Relaxed structures from a DFT study of C on N's site in BN (F-43m)

They can include metastable forms and reference structures, such as a clean host or a free molecule. Learned potentials proposed many of the starting structures, and made any amorphous part.

A periodic cell (B64CN63, charge +2, net moment 3 μB), relaxed in HSE06:
128
Lattice="-7.2194 0 7.2194 0 7.2194 7.2194 -7.2194 7.2194 0" pbc="T T T"
B -1.818 3.623 1.812
B -3.595 5.398 1.812
B -0.068 1.881 1.871
B -5.344 7.141 1.871
N -2.706 2.707 2.708
N -4.51 4.51 2.709
N -6.317 6.315 2.704
N -8.117 8.118 2.703
B -1.818 1.818 3.619
B -3.609 3.609 3.608
B -0.011 3.623 3.619
B -5.402 5.399 3.619
B -1.804 5.413 3.608
B -7.216 7.22 3.615
B -3.595 7.203 3.619
B -5.416 9.021 3.615
N -4.51 2.708 4.514
N -6.315 4.512 4.512
N -2.706 4.511 4.512
N -8.119 6.318 4.511
N -4.51 6.314 4.51
N -9.925 8.121 4.512
N -6.316 8.12 4.512
N -8.122 9.926 4.51
B -3.599 1.816 5.404
B -9.023 3.608 5.413
B -5.404 3.62 5.404
B -1.805 3.609 5.412
B -7.218 5.416 5.414
B -3.607 5.412 5.412
B -0.009 5.401 5.404
B -9.021 7.219 5.414
B -5.414 7.219 5.416
B -1.814 7.205 5.404
B -7.218 9.022 5.416
B -3.611 9.022 5.414
B -5.415 10.824 5.414
N -6.315 2.717 6.315
N -8.121 4.513 6.319
N -4.509 4.513 6.316
N -9.926 6.316 6.319
N -6.316 6.317 6.317
N -2.708 6.314 6.317
N -11.724 8.119 6.316
N -8.12 8.121 6.316
N -4.512 8.12 6.316
N -9.924 9.927 6.317
N -6.317 9.924 6.317
N -8.124 11.727 6.316
B -5.366 1.863 7.197
B -7.215 3.622 7.216
B -3.597 3.621 7.211
B -9.021 5.416 7.218
B -5.413 5.42 7.217
B -1.815 5.4 7.211
B -10.819 7.222 7.217
B -7.218 7.22 7.218
B -3.614 7.218 7.217
B -0.047 7.158 7.196
B -9.018 9.022 7.217
B -5.415 9.021 7.218
B -1.814 9.018 7.217
B -7.219 10.821 7.217
B -3.611 10.825 7.218
B -5.418 12.619 7.216
C -13.536 8.12 8.049
N -8.121 2.708 8.121
N -9.926 4.511 8.125
N -6.316 4.515 8.122
N -11.731 6.313 8.121
N -8.121 6.316 8.124
N -4.511 6.316 8.121
N -9.924 8.121 8.122
N -6.316 8.12 8.123
N -2.708 8.12 8.122
N -11.716 9.943 8.122
N -8.121 9.925 8.122
N -4.511 9.924 8.124
N -9.926 11.73 8.123
N -6.317 11.726 8.122
N -8.135 13.517 8.122
B -5.41 3.623 9.019
B -7.217 5.42 9.022
B -3.611 5.416 9.023
B -9.018 7.22 9.021
B -5.414 7.219 9.021
B -1.815 7.215 9.018
B -10.818 9.026 9.018
B -7.218 9.021 9.021
B -3.615 9.02 9.021
B -9.022 10.825 9.023
B -5.415 10.821 9.022
B -7.222 12.618 9.02
N -8.122 4.511 9.928
N -9.926 6.314 9.928
N -6.316 6.317 9.928
N -11.735 8.123 9.922
N -8.12 8.12 9.929
N -4.512 8.121 9.929
N -13.535 9.926 9.924
N -9.926 9.924 9.927
N -6.316 9.924 9.928
N -11.731 11.731 9.928
N -8.12 11.728 9.928
N -9.925 13.536 9.927
B -5.414 5.415 10.826
B -7.218 7.219 10.824
B -3.611 7.218 10.826
B -9.021 9.022 10.826
B -5.415 9.022 10.825
B -10.828 10.828 10.828
B -7.218 10.825 10.827
B -9.023 12.632 10.828
N -8.122 6.314 11.734
N -9.927 8.12 11.731
N -6.316 8.12 11.736
N -11.733 9.923 11.73
N -8.12 9.924 11.733
N -13.536 11.729 11.731
N -9.926 11.73 11.733
N -11.732 13.536 11.733
B -5.416 7.218 12.628
B -7.216 9.022 12.628
B -10.829 12.632 12.633
N -8.128 8.122 13.535
N -9.926 9.925 13.538
N -11.731 11.728 13.538
N -13.537 13.523 13.534

A periodic cell (B64CN63, charge +2, net moment 3 μB), relaxed in DD-RSH-CAM:
128
Lattice="-7.2194 0 7.2194 0 7.2194 7.2194 -7.2194 7.2194 0" pbc="T T T"
B -1.82 3.625 1.813
B -3.593 5.396 1.813
B -0.083 1.892 1.881
B -5.329 7.129 1.881
N -2.707 2.708 2.709
N -4.509 4.51 2.709
N -6.314 6.317 2.704
N -8.117 8.12 2.703
B -1.82 1.819 3.621
B -3.609 3.609 3.609
B -0.012 3.624 3.621
B -9.023 5.413 3.609
B -5.4 5.397 3.62
B -1.804 5.412 3.608
B -7.215 7.221 3.616
B -3.593 7.201 3.621
B -5.417 9.02 3.616
N -4.509 2.707 4.515
N -6.313 4.512 4.512
N -2.706 4.511 4.513
N -8.117 6.319 4.511
N -4.509 6.314 4.511
N -9.925 8.122 4.512
N -6.316 8.12 4.512
N -8.123 9.927 4.511
B -3.597 1.817 5.402
B -9.022 3.608 5.413
B -5.403 3.621 5.402
B -1.805 3.61 5.412
B -7.217 5.416 5.414
B -3.607 5.411 5.412
B -0.01 5.4 5.402
B -9.021 7.219 5.415
B -5.414 7.218 5.417
B -1.816 7.205 5.402
B -7.218 9.023 5.417
B -3.611 9.021 5.415
B -5.415 10.825 5.414
N -6.314 2.716 6.316
N -8.12 4.512 6.319
N -4.508 4.513 6.317
N -9.926 6.316 6.319
N -6.316 6.317 6.316
N -2.708 6.313 6.317
N -11.723 8.119 6.316
N -8.12 8.121 6.315
N -4.512 8.119 6.316
N -9.924 9.927 6.317
N -6.316 9.924 6.316
N -8.124 11.728 6.317
B -5.356 1.868 7.186
B -7.214 3.622 7.217
B -3.597 3.621 7.21
B -9.021 5.416 7.219
B -5.414 5.42 7.217
B -1.816 5.4 7.21
B -10.817 7.222 7.217
B -7.218 7.22 7.219
B -3.614 7.218 7.218
B -0.056 7.153 7.186
B -9.017 9.022 7.218
B -5.414 9.021 7.219
B -1.816 9.018 7.217
B -7.219 10.821 7.217
B -3.611 10.825 7.219
B -5.418 12.618 7.217
C -13.535 8.12 8.042
N -8.122 2.708 8.122
N -9.926 4.511 8.126
N -6.316 4.515 8.122
N -11.73 6.312 8.122
N -8.121 6.316 8.123
N -4.511 6.316 8.121
N -9.924 8.12 8.122
N -6.316 8.12 8.122
N -2.708 8.12 8.122
N -11.717 9.941 8.122
N -8.121 9.925 8.121
N -4.511 9.925 8.124
N -9.926 11.73 8.123
N -6.316 11.726 8.122
N -8.134 13.519 8.122
B -5.412 3.623 9.019
B -7.217 5.42 9.023
B -3.611 5.416 9.023
B -9.017 7.22 9.022
B -5.414 7.22 9.021
B -1.816 7.216 9.018
B -10.816 9.025 9.018
B -7.218 9.021 9.021
B -3.615 9.02 9.022
B -9.021 10.824 9.023
B -5.415 10.821 9.023
B -7.221 12.618 9.019
N -8.123 4.511 9.928
N -9.925 6.313 9.928
N -6.316 6.317 9.928
N -11.734 8.121 9.923
N -8.12 8.12 9.928
N -4.512 8.121 9.929
N -13.537 9.924 9.923
N -9.926 9.924 9.927
N -6.316 9.924 9.928
N -11.732 11.73 9.926
N -8.119 11.729 9.926
N -9.925 13.536 9.927
B -5.414 5.415 10.826
B -7.218 7.218 10.824
B -3.61 7.219 10.826
B -9.022 9.022 10.826
B -5.414 9.022 10.824
B -10.829 10.827 10.829
B -7.217 10.826 10.826
N -8.123 6.314 11.735
N -9.927 8.119 11.731
N -6.316 8.12 11.735
N -11.734 9.922 11.73
N -8.12 9.924 11.731
N -13.538 11.729 11.731
N -9.926 11.73 11.732
N -11.732 13.536 11.732
B -5.415 7.219 12.626
B -7.217 9.022 12.626
B -10.829 12.632 12.632
N -8.129 8.121 13.535
N -9.926 9.925 13.538
N -11.731 11.729 13.538
N -13.537 13.525 13.535

A periodic cell (B64CN63, charge +1, net moment 2 μB), relaxed in DD-RSH-CAM:
128
Lattice="-7.2194 0 7.2194 0 7.2194 7.2194 -7.2194 7.2194 0" pbc="T T T"
B -1.817 3.622 1.807
B -3.596 5.4 1.807
B -5.365 7.164 1.809
N -2.711 2.707 2.707
N -4.509 4.505 2.707
N -6.314 6.301 2.711
N -8.13 8.12 2.707
B -1.811 1.813 3.613
B -3.608 3.609 3.608
B -0.007 3.617 3.614
B -9.023 5.413 3.611
B -5.407 5.404 3.614
B -1.805 5.413 3.608
B -7.215 7.22 3.609
B -3.601 7.209 3.614
B -5.416 9.02 3.609
N -4.512 2.705 4.513
N -6.315 4.509 4.513
N -2.706 4.511 4.51
N -8.12 6.316 4.508
N -4.509 6.313 4.511
N -9.927 8.121 4.513
N -6.316 8.12 4.506
N -8.123 9.927 4.51
B -3.597 1.815 5.404
B -9.024 3.61 5.416
B -5.405 3.621 5.403
B -1.804 3.608 5.41
B -10.827 5.412 5.416
B -7.218 5.417 5.415
B -3.609 5.413 5.41
B -0.009 5.4 5.404
B -9.019 7.218 5.416
B -5.414 7.219 5.415
B -1.817 7.208 5.403
B -7.217 9.021 5.415
B -3.613 9.022 5.416
B -5.414 10.823 5.416
N -6.317 2.708 6.321
N -8.121 4.513 6.313
N -4.511 4.513 6.316
N -9.925 6.316 6.313
N -6.316 6.317 6.314
N -2.708 6.315 6.316
N -11.733 8.118 6.324
N -8.12 8.121 6.314
N -4.512 8.12 6.314
N -9.925 9.926 6.316
N -6.317 9.924 6.314
N -8.122 11.728 6.316
B -5.344 1.88 7.156
B -7.223 3.624 7.224
B -3.596 3.622 7.205
B -9.022 5.415 7.22
B -5.416 5.421 7.221
B -1.817 5.399 7.204
B -0.073 7.145 7.155
B -10.815 7.213 7.226
B -7.218 7.219 7.22
B -3.615 7.221 7.221
B -9.017 9.02 7.222
B -5.414 9.022 7.22
B -1.818 9.027 7.225
B -7.216 10.82 7.221
B -3.61 10.826 7.22
B -5.409 12.618 7.225
N -8.143 2.729 8.121
N -9.925 4.51 8.119
N -6.317 4.516 8.121
N -11.707 6.291 8.121
N -8.121 6.316 8.119
N -4.512 6.316 8.121
N -9.922 8.119 8.121
N -6.316 8.12 8.119
N -2.71 8.121 8.121
N -11.727 9.93 8.128
N -8.121 9.924 8.121
N -4.511 9.925 8.12
N -9.925 11.73 8.123
N -6.315 11.725 8.121
N -8.125 13.53 8.128
C -13.531 8.115 8.201
B -7.269 1.861 9.028
B -5.419 3.623 9.028
B -7.22 5.42 9.025
B -3.612 5.417 9.026
B -9.018 7.217 9.025
B -5.416 7.221 9.024
B -1.816 7.224 9.027
B -10.816 9.016 9.028
B -7.217 9.021 9.024
B -3.615 9.024 9.025
B -9.02 10.823 9.026
B -5.412 10.821 9.025
B -7.212 12.619 9.029
N -8.122 4.515 9.926
N -9.921 6.314 9.927
N -6.316 6.318 9.926
N -11.718 8.12 9.93
N -8.12 8.12 9.926
N -4.513 8.12 9.926
N -13.536 9.937 9.928
N -9.924 9.925 9.927
N -6.316 9.924 9.926
N -11.731 11.732 9.927
N -8.121 11.728 9.927
N -9.927 13.535 9.927
B -5.416 5.417 10.83
B -7.218 7.219 10.825
B -3.613 7.22 10.83
B -9.02 9.021 10.83
B -5.415 9.022 10.825
B -10.828 10.827 10.831
B -7.217 10.824 10.83
N -8.12 6.316 11.732
N -9.924 8.12 11.732
N -6.316 8.12 11.731
N -11.731 9.925 11.727
N -8.12 9.924 11.735
N -13.536 11.731 11.732
N -9.926 11.73 11.729
N -11.732 13.536 11.735
B -5.417 7.221 12.629
B -7.215 9.02 12.628
N -8.121 8.123 13.541
N -9.927 9.925 13.533
N -11.731 11.728 13.532
N -13.534 13.534 13.541

A periodic cell (B64CN63, net moment 1 μB), relaxed in DD-RSH-CAM:
128
Lattice="-7.2194 0 7.2194 0 7.2194 7.2194 -7.2194 7.2194 0" pbc="T T T"
B -3.607 1.806 1.805
B -0.01 1.818 1.828
B -5.412 3.61 1.805
B -7.21 5.416 1.811
B -3.607 5.411 1.803
B -9.019 7.226 1.81
B -5.403 7.204 1.828
N -2.707 2.707 2.708
N -4.51 4.51 2.708
N -6.314 6.299 2.727
N -8.136 8.122 2.727
B -7.218 3.609 3.609
B -3.608 3.609 3.606
B -9.023 5.414 3.61
B -5.415 5.41 3.616
B -1.805 5.412 3.606
B -10.827 7.218 3.609
B -7.219 7.217 3.615
B -3.606 7.219 3.616
B -9.026 9.022 3.615
B -5.413 9.024 3.615
B -7.217 10.831 3.616
N -4.51 2.707 4.508
N -6.315 4.508 4.512
N -2.707 4.511 4.513
N -8.123 6.313 4.515
N -4.509 6.313 4.515
N -9.928 8.122 4.512
N -6.316 8.12 4.515
N -8.123 9.928 4.515
B -3.605 1.803 5.405
B -9.023 3.608 5.414
B -5.415 3.613 5.405
B -1.803 3.608 5.412
B -10.828 5.413 5.414
B -7.219 5.412 5.417
B -3.609 5.413 5.412
B -9.025 7.218 5.417
B -5.413 7.217 5.417
B -7.219 9.023 5.417
B -3.607 9.023 5.417
B -5.413 10.829 5.417
N -6.317 2.709 6.3
N -8.121 4.51 6.315
N -4.511 4.508 6.315
N -9.927 6.315 6.315
N -6.316 6.314 6.317
N -2.704 6.315 6.315
N -11.728 8.119 6.301
N -8.122 8.12 6.317
N -4.51 8.12 6.317
N -9.929 9.926 6.315
N -6.316 9.926 6.317
N -8.121 11.732 6.315
B -5.406 1.814 7.149
B -9.02 1.807 7.224
B -10.826 3.61 7.22
B -7.223 3.606 7.224
B -3.609 3.608 7.208
B -12.629 5.416 7.224
B -9.025 5.411 7.221
B -5.414 5.411 7.221
B -1.803 5.413 7.208
B -10.831 7.214 7.224
B -7.22 7.217 7.221
B -3.607 7.219 7.221
B -9.026 9.022 7.221
B -5.413 9.024 7.221
B -7.218 10.829 7.221
N -8.132 2.718 8.126
N -9.926 4.51 8.123
N -6.317 4.509 8.121
N -11.719 6.303 8.126
N -8.122 6.315 8.12
N -4.51 6.315 8.12
N -9.928 8.119 8.121
N -6.316 8.12 8.12
N -2.704 8.121 8.121
N -11.742 9.915 8.127
N -8.122 9.926 8.12
N -4.51 9.926 8.12
N -9.926 11.73 8.121
N -6.315 11.732 8.12
N -8.11 13.545 8.127
C -13.535 8.12 8.186
B -9.025 3.611 9.022
B -7.221 5.411 9.025
B -9.026 7.216 9.025
B -5.413 7.218 9.023
B -10.832 9.014 9.03
B -7.219 9.023 9.023
B -12.641 10.824 9.03
B -9.023 10.827 9.025
B -10.828 12.632 9.024
N -8.122 4.512 9.928
N -9.925 6.315 9.928
N -6.316 6.315 9.922
N -11.715 8.118 9.946
N -8.122 8.12 9.922
N -4.51 8.12 9.922
N -13.538 9.941 9.947
N -9.925 9.925 9.924
N -6.316 9.926 9.923
N -11.731 11.731 9.924
N -8.121 11.729 9.924
N -9.926 13.535 9.924
B -7.22 7.217 10.824
B -9.024 9.022 10.828
B -5.412 9.024 10.824
B -10.829 10.827 10.829
B -12.634 12.632 10.828
N -8.122 6.315 11.727
N -9.923 8.119 11.732
N -6.316 8.12 11.72
N -11.728 9.927 11.735
N -8.121 9.925 11.725
N -13.537 11.733 11.732
N -9.926 11.73 11.729
N -11.731 13.535 11.725
B -7.218 5.409 12.624
B -9.027 7.218 12.625
B -5.412 7.216 12.621
B -7.22 9.024 12.621
N -8.123 8.121 13.52
N -9.925 9.925 13.535
N -11.731 11.731 13.535
N -13.534 13.531 13.52
B -7.227 7.207 14.368

A periodic cell (B64CN63, charge -1), relaxed in DD-RSH-CAM:
128
Lattice="-7.2194 0 7.2194 0 7.2194 7.2194 -7.2194 7.2194 0" pbc="T T T"
B -3.606 1.803 1.805
B -5.414 3.611 1.805
B -7.219 5.421 1.806
B -9.016 7.217 1.806
N -2.708 2.706 2.706
N -4.511 4.509 2.706
N -6.316 6.302 2.719
N -8.134 8.12 2.719
B -5.414 1.803 3.612
B -7.22 3.61 3.612
B -3.609 3.607 3.608
B -9.023 5.413 3.61
B -5.419 5.414 3.609
B -10.827 7.216 3.611
B -7.22 7.217 3.602
B -9.023 9.017 3.609
N -4.511 2.706 4.509
N -6.316 4.511 4.511
N -2.706 4.511 4.511
N -8.122 6.314 4.513
N -4.511 6.315 4.512
N -9.926 8.12 4.511
N -6.316 8.12 4.51
N -8.122 9.925 4.512
B -7.219 1.804 5.423
B -9.023 3.608 5.415
B -5.419 3.608 5.415
B -10.829 5.413 5.415
B -7.22 5.411 5.414
B -3.61 5.414 5.415
B -12.632 7.218 5.423
B -9.025 7.216 5.414
B -5.414 7.218 5.412
B -10.829 9.018 5.415
B -7.218 9.023 5.411
B -9.022 10.827 5.415
N -6.315 2.719 6.303
N -8.122 4.512 6.315
N -4.511 4.512 6.315
N -9.924 6.314 6.315
N -6.317 6.316 6.316
N -2.707 6.315 6.315
N -11.717 8.121 6.302
N -8.121 8.12 6.316
N -4.511 8.12 6.315
N -9.924 9.925 6.315
N -6.316 9.925 6.316
N -8.122 11.729 6.315
B -9.015 1.804 7.219
B -10.827 3.61 7.218
B -7.219 3.6 7.219
B -12.633 5.421 7.219
B -9.025 5.412 7.218
B -5.414 5.41 7.22
B -14.433 7.223 7.226
B -10.836 7.217 7.219
B -7.22 7.217 7.218
B -3.606 7.218 7.22
B -12.638 9.018 7.225
B -9.026 9.022 7.22
B -5.413 9.024 7.218
B -10.828 10.827 7.225
B -7.218 10.831 7.22
B -9.023 12.633 7.225
N -8.134 2.718 8.12
N -9.925 4.51 8.12
N -6.316 4.511 8.12
N -11.718 6.303 8.121
N -8.12 6.316 8.12
N -4.511 6.316 8.121
C -13.535 8.12 8.119
N -9.926 8.12 8.12
N -6.316 8.12 8.12
N -2.706 8.12 8.12
N -11.718 9.939 8.12
N -8.12 9.925 8.121
N -4.511 9.925 8.12
N -9.926 11.73 8.121
N -6.316 11.731 8.12
N -8.134 13.522 8.12
B -9.022 3.607 9.018
B -10.829 5.414 9.018
B -7.218 5.41 9.024
B -12.639 7.224 9.019
B -9.027 7.218 9.024
B -5.413 7.217 9.025
B -14.432 9.016 9.019
B -10.836 9.024 9.025
B -7.219 9.023 9.025
B -12.632 10.82 9.025
B -9.024 10.829 9.026
B -10.827 12.631 9.026
N -8.121 4.512 9.925
N -9.924 6.315 9.925
N -6.316 6.316 9.926
N -11.718 8.12 9.938
N -8.121 8.121 9.925
N -4.511 8.119 9.925
N -13.535 9.938 9.938
N -9.924 9.926 9.927
N -6.317 9.925 9.925
N -11.729 11.732 9.926
N -8.122 11.728 9.927
N -9.928 13.533 9.927
B -9.023 5.414 10.828
B -10.829 7.223 10.828
B -7.218 7.218 10.832
B -12.632 9.023 10.821
B -9.025 9.024 10.831
B -14.432 10.827 10.828
B -10.828 10.827 10.829
B -12.631 12.631 10.831
N -8.121 6.315 11.729
N -9.926 8.12 11.73
N -6.316 8.12 11.73
N -11.73 9.926 11.732
N -8.122 9.926 11.728
N -13.535 11.73 11.73
N -9.925 11.73 11.731
N -11.729 13.534 11.728
B -9.023 7.224 12.634
B -10.827 9.025 12.633
B -12.631 10.829 12.633
B -14.432 12.633 12.634
N -8.134 8.12 13.523
N -9.927 9.927 13.534
N -11.729 11.729 13.534
N -13.536 13.522 13.522

A periodic cell (B64CN63, net moment 1 μB), relaxed in DD-RSH-CAM:
128
Lattice="-7.2194 0 7.2194 0 7.2194 7.2194 -7.2194 7.2194 0" pbc="T T T"
B -5.413 5.412 0.001
B -5.414 3.608 1.806
B -1.812 3.619 1.806
B -7.22 5.412 1.807
B -3.605 5.408 1.806
B -5.399 7.198 1.832
B -0.057 1.881 1.856
N -2.704 2.706 2.705
N -4.51 4.507 2.708
N -6.312 6.296 2.723
N -8.113 8.115 2.696
B -5.415 1.803 3.613
B -1.812 1.812 3.617
B -7.22 3.608 3.611
B -3.611 3.61 3.612
B -0.003 3.619 3.618
B -9.023 5.413 3.611
B -5.415 5.407 3.616
B -1.805 5.417 3.612
B -7.208 7.211 3.609
B -3.604 7.22 3.615
B -5.407 9.014 3.61
N -4.511 2.707 4.511
N -6.317 4.511 4.512
N -2.706 4.51 4.51
N -8.12 6.318 4.51
N -4.509 6.314 4.513
N -9.924 8.119 4.509
N -6.315 8.12 4.51
N -8.121 9.925 4.507
B -7.221 1.804 5.419
B -3.608 1.81 5.414
B -9.023 3.609 5.415
B -5.416 3.616 5.412
B -10.828 5.413 5.415
B -7.218 5.415 5.415
B -3.609 5.415 5.415
B -12.636 7.217 5.42
B -9.022 7.217 5.416
B -5.412 7.217 5.414
B -1.81 7.221 5.411
B -7.217 9.022 5.415
B -3.609 9.022 5.415
B -9.025 10.83 5.417
B -5.412 10.826 5.415
B -7.22 12.628 5.413
N -6.315 2.725 6.305
N -8.121 4.514 6.316
N -4.51 4.514 6.314
N -9.926 6.316 6.316
N -6.316 6.318 6.316
N -2.708 6.314 6.314
N -11.726 8.118 6.313
N -8.121 8.121 6.314
N -4.512 8.12 6.316
N -9.925 9.926 6.315
N -6.316 9.924 6.315
N -8.123 11.727 6.314
B -5.408 1.859 7.219
B -7.214 3.617 7.214
B -3.604 3.617 7.222
B -9.023 5.415 7.219
B -5.412 5.416 7.218
B -10.832 7.216 7.224
B -7.219 7.219 7.22
B -3.609 7.217 7.218
B -0.034 7.201 7.213
B -9.025 9.022 7.222
B -5.413 9.023 7.22
B -1.807 9.017 7.213
B -7.219 10.828 7.221
B -3.609 10.826 7.219
B -9.031 12.626 7.222
N -8.121 2.71 8.118
N -9.923 4.509 8.12
N -6.316 4.516 8.12
N -11.715 6.298 8.122
N -8.121 6.317 8.121
N -4.512 6.318 8.12
C -13.481 8.051 8.07
N -9.928 8.121 8.121
N -6.316 8.12 8.12
N -2.706 8.12 8.12
N -11.718 9.947 8.119
N -8.121 9.925 8.12
N -4.511 9.924 8.121
N -9.927 11.73 8.122
N -6.316 11.729 8.121
N -8.141 13.516 8.117
B -5.407 3.617 9.02
B -7.218 5.417 9.025
B -3.609 5.415 9.025
B -9.024 7.22 9.026
B -5.414 7.219 9.026
B -1.806 7.21 9.017
B -10.83 9.023 9.028
B -7.219 9.023 9.026
B -3.609 9.021 9.024
B -9.023 10.827 9.026
N -8.121 4.511 9.925
N -9.924 6.314 9.926
N -6.317 6.317 9.926
N -11.715 8.116 9.941
N -8.121 8.121 9.926
N -4.511 8.121 9.926
N -13.532 9.928 9.921
N -9.926 9.927 9.927
N -6.316 9.925 9.926
N -11.731 11.733 9.926
N -8.123 11.728 9.927
N -9.926 13.536 9.926
B -5.412 5.416 10.829
B -7.219 7.22 10.832
B -9.023 9.024 10.83
B -10.828 10.828 10.83
B -10.829 14.437 10.829
N -8.122 6.314 11.729
N -9.926 8.122 11.73
N -6.317 8.121 11.734
N -11.732 9.925 11.729
N -8.122 9.926 11.731
N -13.534 11.728 11.727
N -9.926 11.73 11.73
N -11.73 13.535 11.731
N -8.138 8.117 13.523
N -9.926 9.926 13.535
N -11.729 11.728 13.534
N -13.536 13.519 13.523

A periodic cell (B64CN63, charge +3), relaxed in DD-RSH-CAM:
128
Lattice="-7.2194 0 7.2194 0 7.2194 7.2194 -7.2194 7.2194 0" pbc="T T T"
B -5.366 7.182 1.828
N -2.704 2.709 2.712
N -4.508 4.511 2.713
N -6.322 6.3 2.727
N -8.131 8.115 2.724
B -1.813 1.811 3.612
B -3.605 3.611 3.6
B -5.406 5.403 3.612
B -7.223 7.214 3.617
N -4.506 2.709 4.512
N -6.316 4.51 4.518
N -2.703 4.515 4.513
N -8.122 6.315 4.519
N -4.509 6.318 4.516
N -9.925 8.121 4.518
N -6.314 8.122 4.514
N -8.116 9.928 4.514
B -3.583 1.822 5.386
B -5.397 3.635 5.387
B -1.797 3.612 5.403
B -7.22 5.415 5.412
B -3.604 5.421 5.404
B -9.023 7.216 5.413
B -5.412 7.221 5.405
B -7.216 9.022 5.405
N -6.318 2.697 6.328
N -8.118 4.51 6.322
N -4.507 4.518 6.315
N -9.927 6.318 6.322
N -6.315 6.318 6.322
N -2.707 6.318 6.32
N -11.746 8.118 6.333
N -8.119 8.122 6.321
N -4.512 8.121 6.324
N -9.919 9.929 6.313
N -6.316 9.925 6.323
N -8.119 11.728 6.318
B -5.227 1.994 7.033
B -7.227 3.621 7.23
B -3.579 3.639 7.192
B -9.022 5.414 7.212
B -5.415 5.422 7.215
B -1.809 5.407 7.203
B -10.819 7.209 7.229
B -7.217 7.22 7.211
B -3.61 7.22 7.212
B -0.027 7.188 7.165
B -9.017 9.019 7.214
B -5.413 9.025 7.209
B -1.808 9.02 7.214
B -7.217 10.825 7.212
B -5.417 12.627 7.214
N -8.133 2.727 8.129
N -9.925 4.513 8.126
N -6.315 4.516 8.125
N -11.711 6.301 8.129
N -8.12 6.316 8.127
N -4.511 6.317 8.127
N -9.923 8.119 8.126
N -6.316 8.12 8.128
N -2.706 8.121 8.131
N -11.743 9.913 8.124
N -8.121 9.924 8.126
N -4.511 9.926 8.13
N -9.927 11.728 8.127
N -6.316 11.73 8.13
N -8.137 13.517 8.141
C -13.699 7.958 8.285
B -7.248 1.86 9.044
B -9.033 3.618 9.018
B -5.43 3.62 9.028
B -10.82 5.404 9.018
B -7.22 5.418 9.02
B -3.614 5.414 9.022
B -9.019 7.216 9.019
B -5.414 7.219 9.016
B -1.819 7.213 9.029
B -10.818 9.005 9.027
B -7.218 9.023 9.016
B -3.612 9.021 9.017
B -9.022 10.821 9.021
B -5.414 10.825 9.018
B -7.224 12.614 9.028
N -8.119 4.516 9.931
N -9.922 6.317 9.932
N -6.315 6.316 9.932
N -11.716 8.117 9.939
N -8.121 8.12 9.931
N -4.511 8.12 9.933
N -13.537 9.942 9.939
N -9.929 9.922 9.927
N -6.316 9.924 9.934
N -11.731 11.728 9.927
N -8.125 11.723 9.935
N -9.931 13.532 9.934
B -7.219 3.616 10.828
B -9.023 5.414 10.822
B -5.416 5.412 10.823
B -10.821 7.218 10.826
B -7.221 7.215 10.821
B -3.615 7.215 10.825
B -12.632 9.024 10.822
B -9.022 9.022 10.821
B -5.415 9.02 10.82
B -10.829 10.826 10.822
B -7.221 10.822 10.823
B -9.027 12.629 10.827
N -8.122 6.315 11.734
N -9.925 8.122 11.737
N -6.317 8.119 11.733
N -11.73 9.925 11.737
N -8.119 9.923 11.739
N -13.533 11.731 11.738
N -9.927 11.729 11.737
N -11.732 13.537 11.739
B -7.221 5.405 12.619
B -9.03 7.217 12.62
B -5.429 7.21 12.622
B -10.828 9.024 12.625
B -7.226 9.007 12.621
B -12.632 10.827 12.624
B -9.025 10.827 12.626
B -10.831 12.631 12.627
N -8.132 8.116 13.529
N -9.925 9.925 13.544
N -11.73 11.73 13.544
N -13.539 13.521 13.526
B -10.829 10.826 14.429
